Relaxed structures: BaRu2Ge2

Films of BaRu2Ge2 with (010) faces were cut to different thicknesses. Each has the bulk's composition, and bare surfaces. The in-plane lattice was held at the bulk's, and all atoms relaxed.

The (010) surface of BaRu2Ge2 (Fddd), 7.9 Å film, relaxed in r2SCAN:
15
Lattice="7.086 -0.0993 0 -2.8837 5.8056 0 0 0 19.7559" pbc="T T F"
Ge 0 0 6.639
Ba 3.543 -0.05 7.071
Ru 0.706 2.151 7.357
Ru 3.497 3.555 7.357
Ge -1.442 2.903 7.956
Ge 2.101 2.853 9.184
Ba 0 0 9.878
Ru 4.276 2.124 9.878
Ru -0.073 3.583 9.878
Ge 3.543 -0.05 10.572
Ge -1.442 2.903 11.8
Ru 4.945 0.638 12.399
Ru -0.743 5.068 12.399
Ba 2.101 2.853 12.684
Ge 0 0 13.117

The (010) surface of BaRu2Ge2 (Fddd), 7.9 Å film, relaxed in PBEsol:
15
Lattice="7.0914 0 0 -2.8067 5.6506 0 0 0 19.7559" pbc="T T F"
Ge 0 0 6.696
Ba 3.546 0 7.096
Ru 0.808 2.142 7.381
Ru 3.477 3.508 7.381
Ge -1.403 2.825 7.92
Ge 2.142 2.825 9.262
Ba 0 0 9.878
Ru 4.357 2.164 9.878
Ru -0.073 3.486 9.878
Ge 3.546 0 10.494
Ge -1.403 2.825 11.836
Ru 4.896 0.651 12.375
Ru -0.611 5 12.375
Ba 2.142 2.825 12.66
Ge 0 0 13.06

The (010) surface of BaRu2Ge2 (Fddd), 10.5 Å film, relaxed in r2SCAN:
20
Lattice="7.086 -0.0993 0 -2.8837 5.8056 0 0 0 22.3794" pbc="T T F"
Ge 0 0 6.629
Ba 3.543 -0.05 7.105
Ru 0.683 2.156 7.317
Ru 3.519 3.55 7.317
Ge -1.442 2.903 7.975
Ge 2.101 2.853 9.111
Ba 0 0 9.894
Ru 4.262 2.116 9.875
Ru -0.06 3.59 9.875
Ge 3.543 -0.05 10.604
Ge -1.442 2.903 11.775
Ru 4.925 0.638 12.504
Ba 2.101 2.853 12.485
Ru -0.723 5.069 12.504
Ge 0 0 13.269
Ge 3.543 -0.05 14.404
Ru 1.418 0.697 15.062
Ru 2.784 5.01 15.062
Ba -1.442 2.903 15.275
Ge 2.101 2.853 15.75

The (010) surface of BaRu2Ge2 (Fddd), 10.5 Å film, relaxed in PBEsol:
20
Lattice="7.0914 0 0 -2.8067 5.6506 0 0 0 22.3794" pbc="T T F"
Ge 0 0 6.683
Ba 3.546 0 7.16
Ru 0.772 2.143 7.34
Ru 3.512 3.508 7.34
Ge -1.403 2.825 7.953
Ge 2.142 2.825 9.175
Ba 0 0 9.907
Ru 4.33 2.143 9.878
Ru -0.046 3.507 9.878
Ge 3.546 0 10.593
Ge -1.403 2.825 11.786
Ru 4.903 0.682 12.501
Ba 2.142 2.825 12.472
Ru -0.619 4.968 12.501
Ge 0 0 13.204
Ge 3.546 0 14.427
Ru 1.37 0.683 15.039
Ru 2.915 4.968 15.039
Ba -1.403 2.825 15.219
Ge 2.142 2.825 15.697

The (010) surface of BaRu2Ge2 (Fddd), 13.1 Å film, relaxed in r2SCAN:
25
Lattice="7.086 -0.0993 0 -2.8837 5.8056 0 0 0 25.0028" pbc="T T F"
Ge 0 0 6.624
Ba 3.543 -0.05 7.092
Ru 0.691 2.156 7.31
Ru 3.511 3.55 7.31
Ge -1.442 2.903 7.946
Ge 2.101 2.853 9.111
Ba 0 0 9.893
Ru 4.262 2.107 9.852
Ru -0.06 3.599 9.852
Ge 3.543 -0.05 10.61
Ge -1.442 2.903 11.725
Ru 4.932 0.64 12.501
Ba 2.101 2.853 12.501
Ru -0.729 5.066 12.501
Ge 0 0 13.278
Ge 3.543 -0.05 14.393
Ba -1.442 2.903 15.11
Ru 1.39 0.681 15.151
Ru 2.813 5.026 15.151
Ge 2.101 2.853 15.891
Ge 0 0 17.056
Ru 0.694 2.151 17.692
Ru 3.509 3.556 17.692
Ba 3.543 -0.05 17.911
Ge -1.442 2.903 18.379

The (010) surface of BaRu2Ge2 (Fddd), 13.1 Å film, relaxed in PBEsol:
25
Lattice="7.0914 0 0 -2.8067 5.6506 0 0 0 25.0028" pbc="T T F"
Ge 0 0 6.699
Ba 3.546 0 7.157
Ru 0.782 2.146 7.344
Ru 3.503 3.504 7.344
Ge -1.403 2.825 7.933
Ge 2.142 2.825 9.188
Ba 0 0 9.931
Ru 4.331 2.135 9.86
Ru -0.047 3.516 9.86
Ge 3.546 0 10.604
Ge -1.403 2.825 11.744
Ru 4.918 0.682 12.501
Ba 2.142 2.825 12.501
Ru -0.634 4.969 12.501
Ge 0 0 13.259
Ge 3.546 0 14.399
Ru 1.37 0.664 15.142
Ba -1.403 2.825 15.072
Ru 2.915 4.987 15.142
Ge 2.142 2.825 15.815
Ge 0 0 17.07
Ru 0.779 2.151 17.659
Ru 3.506 3.499 17.659
Ba 3.546 0 17.846
Ge -1.403 2.825 18.304

The (010) surface of BaRu2Ge2 (Fddd), 15.7 Å film, relaxed in r2SCAN:
30
Lattice="7.086 -0.0993 0 -2.8837 5.8056 0 0 0 27.6263" pbc="T T F"
Ge 0 0 6.621
Ba 3.543 -0.05 7.084
Ru 0.689 2.159 7.299
Ru 3.513 3.548 7.299
Ge -1.442 2.903 7.943
Ge 2.101 2.853 9.099
Ru 4.262 2.109 9.845
Ru -0.059 3.598 9.845
Ba 0 0 9.888
Ge 3.543 -0.05 10.588
Ge -1.442 2.903 11.72
Ru 4.94 0.636 12.478
Ba 2.101 2.853 12.499
Ru -0.738 5.07 12.478
Ge 0 0 13.285
Ge 3.543 -0.05 14.341
Ru 1.397 0.686 15.148
Ba -1.442 2.903 15.127
Ru 2.805 5.021 15.148
Ge 2.101 2.853 15.907
Ge 0 0 17.038
Ba 3.543 -0.05 17.738
Ru 0.719 2.158 17.782
Ru 3.484 3.548 17.782
Ge -1.442 2.903 18.527
Ge 2.101 2.853 19.684
Ru 4.232 2.109 20.328
Ru -0.03 3.597 20.328
Ba 0 0 20.542
Ge 3.543 -0.05 21.006

The (010) surface of BaRu2Ge2 (Fddd), 15.7 Å film, relaxed in PBEsol:
30
Lattice="7.0914 0 0 -2.8067 5.6506 0 0 0 27.6263" pbc="T T F"
Ge 0 0 6.705
Ba 3.546 0 7.156
Ru 0.785 2.147 7.343
Ru 3.499 3.504 7.343
Ge -1.403 2.825 7.933
Ge 2.142 2.825 9.193
Ba 0 0 9.937
Ru 4.332 2.136 9.859
Ru -0.047 3.514 9.859
Ge 3.546 0 10.59
Ge -1.403 2.825 11.747
Ru 4.929 0.677 12.483
Ba 2.142 2.825 12.523
Ru -0.645 4.973 12.483
Ge 0 0 13.274
Ge 3.546 0 14.352
Ru 1.384 0.677 15.143
Ba -1.403 2.825 15.103
Ru 2.901 4.973 15.143
Ge 2.142 2.825 15.879
Ge 0 0 17.036
Ba 3.546 0 17.69
Ru 0.786 2.136 17.767
Ru 3.499 3.515 17.767
Ge -1.403 2.825 18.434
Ge 2.142 2.825 19.694
Ru 4.331 2.147 20.283
Ru -0.046 3.504 20.283
Ba 0 0 20.471
Ge 3.546 0 20.921
